Relaxed structures: Ti3Cr3S

Biaxial strain was applied to Ti3Cr3S in the (010) plane. Positive strain is tensile. Indices refer to the conventional cell of the ordered crystal (Cm). The atoms and the rest of the lattice relaxed, so that the only stress is the imposed one.

Ti3Cr3S (Cm), +0.8% biaxial strain in the (010) plane, relaxed in LDA (Quantum ESPRESSO):
{"group": "Cm", "cell": {"a": 4.883, "b": 7.577, "c": 5.034, "beta": 92.93}, "sites": [["Cr", "2a", 0.1613, 0.5, 0.3938], ["Cr", "4b", 0.3839, 0.3071, 0.6761], ["S", "2a", 0.346, 0.5, 0.0032], ["Ti", "2a", 0.3861, 0, 0.8158], ["Ti", "4b", 0.1693, 0.1934, 0.2175]]}

Ti3Cr3S (Cm), +1.6% biaxial strain in the (010) plane, relaxed in LDA (Quantum ESPRESSO):
{"group": "Cm", "cell": {"a": 4.921, "b": 7.527, "c": 5.074, "beta": 92.93}, "sites": [["Cr", "2a", 0.1627, 0.5, 0.394], ["Cr", "4b", 0.3832, 0.3072, 0.6759], ["S", "2a", 0.3455, 0.5, 0.0037], ["Ti", "2a", 0.3877, 0, 0.8158], ["Ti", "4b", 0.1688, 0.1939, 0.2174]]}

Ti3Cr3S (Cm), +2.4% biaxial strain in the (010) plane, relaxed in LDA (Quantum ESPRESSO):
{"group": "Cm", "cell": {"a": 4.96, "b": 7.477, "c": 5.114, "beta": 92.93}, "sites": [["Cr", "2a", 0.164, 0.5, 0.3942], ["Cr", "4b", 0.3826, 0.3073, 0.6756], ["S", "2a", 0.345, 0.5, 0.0041], ["Ti", "2a", 0.3895, 0, 0.8157], ["Ti", "4b", 0.1682, 0.1942, 0.2174]]}

Ti3Cr3S (Cm), +2.4% biaxial strain in the (010) plane, other dimensions held, relaxed in LDA (Quantum ESPRESSO):
{"group": "Cm", "cell": {"a": 4.96, "b": 7.632, "c": 5.114, "beta": 92.93}, "sites": [["Cr", "2a", 0.1649, 0.5, 0.394], ["Cr", "4b", 0.3823, 0.3078, 0.6757], ["S", "2a", 0.3467, 0.5, 0.0031], ["Ti", "2a", 0.3893, 0, 0.8162], ["Ti", "4b", 0.1673, 0.1944, 0.2176]]}
